Relaxed structures: ScHfRhZn

Films of ScHfRhZn with (110) faces were cut to different thicknesses. Each has the bulk's composition, and bare surfaces. The in-plane lattice was held at the bulk's, and all atoms relaxed.

ScHfRhZn (P4mm), relaxed in r2SCAN+SOC (our DFT code):
{"group": "P4mm", "cell": {"a": 3.263, "c": 6.598}, "sites": [["Hf", "1a", 0, 0, 0.5123], ["Rh", "1b", 0.5, 0.5, 0.7429], ["Sc", "1a", 0, 0, 0.9997], ["Zn", "1b", 0.5, 0.5, 0.2581]]}

ScHfRhZn (P4mm), relaxed in LDA (SIESTA):
{"group": "P4mm", "cell": {"a": 3.2, "c": 6.426}, "sites": [["Hf", "1a", 0, 0, 0.5105], ["Rh", "1b", 0.5, 0.5, 0.7478], ["Sc", "1a", 0, 0, 0.0002], ["Zn", "1b", 0.5, 0.5, 0.2545]]}

The (110) surface of ScHfRhZn (P4mm), 4.6 Å film, relaxed in r2SCAN (our DFT code):
8
Lattice="6.6116 0 0 0 4.6083 0 0 0 15.2865" pbc="T T F"
Sc 0.069 2.304 6.439
Hf 3.154 2.304 6.516
Zn 4.91 0 6.581
Rh 1.698 0 6.696
Rh 1.698 2.304 8.591
Zn 4.91 2.304 8.705
Sc 0.069 0 8.848
Hf 3.154 0 8.771

The (110) surface of ScHfRhZn (P4mm), 4.6 Å film, relaxed in PBEsol (our DFT code):
8
Lattice="6.5473 0 0 0 4.5773 0 0 0 15.2865" pbc="T T F"
Sc 0.068 2.289 6.437
Hf 3.127 2.289 6.523
Zn 4.879 0 6.596
Rh 1.661 0 6.702
Rh 1.661 2.289 8.585
Zn 4.879 2.289 8.691
Sc 0.068 0 8.849
Hf 3.127 0 8.763

The (110) surface of ScHfRhZn (P4mm), 4.6 Å film, relaxed in r2SCAN+SOC (our DFT code):
8
Lattice="6.5989 0 0 0 4.6138 0 0 0 15.2865" pbc="T T F"
Sc 0.066 2.307 6.442
Hf 3.151 2.307 6.516
Zn 4.897 0 6.571
Rh 1.699 0 6.694
Rh 1.699 2.307 8.593
Zn 4.897 2.307 8.716
Sc 0.066 0 8.845
Hf 3.151 0 8.77

The (110) surface of ScHfRhZn (P4mm), 4.6 Å film, relaxed in LDA (SIESTA):
8
Lattice="6.4264 0 0 0 4.5256 0 0 0 15.2865" pbc="T T F"
Sc 0.066 2.263 6.419
Hf 3.061 2.263 6.529
Rh 1.619 0 6.699
Zn 4.811 0 6.661
Rh 1.619 2.263 8.588
Zn 4.811 2.263 8.625
Hf 3.061 0 8.758
Sc 0.066 0 8.868

The (110) surface of ScHfRhZn (P4mm), 6.9 Å film, relaxed in r2SCAN (our DFT code):
12
Lattice="6.6116 0 0 0 4.6083 0 0 0 17.5731" pbc="T T F"
Sc 0.035 2.304 6.398
Zn 4.89 0 6.489
Hf 3.145 2.304 6.494
Rh 1.691 0 6.683
Sc 0.042 0 8.787
Hf 3.241 0 8.787
Rh 1.753 2.304 8.787
Zn 4.938 2.304 8.787
Rh 1.691 0 10.89
Zn 4.89 0 11.084
Hf 3.145 2.304 11.079
Sc 0.035 2.304 11.176

The (110) surface of ScHfRhZn (P4mm), 6.9 Å film, relaxed in PBEsol (our DFT code):
12
Lattice="6.5473 0 0 0 4.5773 0 0 0 17.5731" pbc="T T F"
Sc 0.04 2.289 6.416
Zn 4.856 0 6.509
Hf 3.11 2.289 6.522
Rh 1.66 0 6.691
Sc 0.036 0 8.787
Hf 3.217 0 8.787
Rh 1.706 2.289 8.787
Zn 4.916 2.289 8.787
Rh 1.66 0 10.882
Zn 4.856 0 11.064
Hf 3.11 2.289 11.051
Sc 0.04 2.289 11.157

The (110) surface of ScHfRhZn (P4mm), 6.9 Å film, relaxed in r2SCAN+SOC (our DFT code):
12
Lattice="6.5989 0 0 0 4.6138 0 0 0 17.5731" pbc="T T F"
Sc 0.033 2.307 6.397
Zn 4.877 0 6.484
Hf 3.141 2.307 6.497
Rh 1.692 0 6.682
Sc 0.04 0 8.787
Hf 3.235 0 8.787
Rh 1.748 2.307 8.787
Zn 4.928 2.307 8.787
Rh 1.692 0 10.891
Zn 4.877 0 11.089
Hf 3.141 2.307 11.076
Sc 0.033 2.307 11.176

The (110) surface of ScHfRhZn (P4mm), 6.9 Å film, relaxed in LDA (SIESTA):
12
Lattice="6.4264 0 0 0 4.5256 0 0 0 17.5731" pbc="T T F"
Sc 0.04 2.263 6.421
Zn 4.78 0 6.582
Hf 3.056 2.263 6.565
Rh 1.621 0 6.691
Sc 0.028 0 8.787
Hf 3.15 0 8.787
Rh 1.643 2.263 8.787
Zn 4.854 2.263 8.787
Rh 1.621 0 10.882
Zn 4.78 0 10.991
Hf 3.056 2.263 11.008
Sc 0.04 2.263 11.152

The (110) surface of ScHfRhZn (P4mm), 9.1 Å film, relaxed in r2SCAN (our DFT code):
16
Lattice="6.6116 0 0 0 4.6083 0 0 0 19.8596" pbc="T T F"
Sc 0.043 2.304 6.374
Zn 4.878 0 6.493
Hf 3.121 2.304 6.479
Rh 1.686 0 6.694
Zn 4.936 2.304 8.737
Sc 0.022 0 8.777
Hf 3.249 0 8.777
Rh 1.727 2.304 8.767
Rh 1.727 0 11.092
Zn 4.936 0 11.123
Sc 0.022 2.304 11.083
Hf 3.249 2.304 11.082
Rh 1.686 2.304 13.165
Hf 3.121 0 13.381
Zn 4.878 2.304 13.367
Sc 0.043 0 13.485

The (110) surface of ScHfRhZn (P4mm), 9.1 Å film, relaxed in PBEsol (our DFT code):
16
Lattice="6.5473 0 0 0 4.5773 0 0 0 19.8596" pbc="T T F"
Sc 0.049 2.289 6.399
Zn 4.843 0 6.532
Hf 3.088 2.289 6.512
Rh 1.657 0 6.71
Zn 4.907 2.289 8.733
Sc 0.019 0 8.79
Hf 3.221 0 8.795
Rh 1.688 2.289 8.776
Rh 1.688 0 11.084
Zn 4.907 0 11.127
Sc 0.019 2.289 11.07
Hf 3.221 2.289 11.065
Rh 1.657 2.289 13.15
Hf 3.088 0 13.347
Zn 4.843 2.289 13.327
Sc 0.049 0 13.46

The (110) surface of ScHfRhZn (P4mm), 9.1 Å film, relaxed in r2SCAN+SOC (our DFT code):
16
Lattice="6.5989 0 0 0 4.6138 0 0 0 19.8596" pbc="T T F"
Sc 0.041 2.307 6.374
Zn 4.865 0 6.486
Hf 3.118 2.307 6.48
Rh 1.689 0 6.693
Zn 4.925 2.307 8.738
Sc 0.02 0 8.774
Hf 3.243 0 8.778
Rh 1.724 2.307 8.768
Rh 1.724 0 11.092
Zn 4.925 0 11.122
Sc 0.02 2.307 11.085
Hf 3.243 2.307 11.081
Rh 1.689 2.307 13.166
Hf 3.118 0 13.379
Zn 4.865 2.307 13.374
Sc 0.041 0 13.486

The (110) surface of ScHfRhZn (P4mm), 9.1 Å film, relaxed in LDA (SIESTA):
16
Lattice="6.4264 0 0 0 4.5256 0 0 0 19.8596" pbc="T T F"
Sc 0.047 2.263 6.417
Zn 4.765 0 6.619
Hf 3.034 2.263 6.558
Rh 1.622 0 6.73
Zn 4.831 2.263 8.726
Sc 0.008 0 8.81
Hf 3.166 0 8.823
Rh 1.639 2.263 8.785
Sc 0.008 2.263 11.049
Hf 3.166 2.263 11.036
Rh 1.639 0 11.074
Zn 4.831 0 11.133
Rh 1.622 2.263 13.13
Zn 4.765 2.263 13.241
Hf 3.034 0 13.302
Sc 0.047 0 13.443
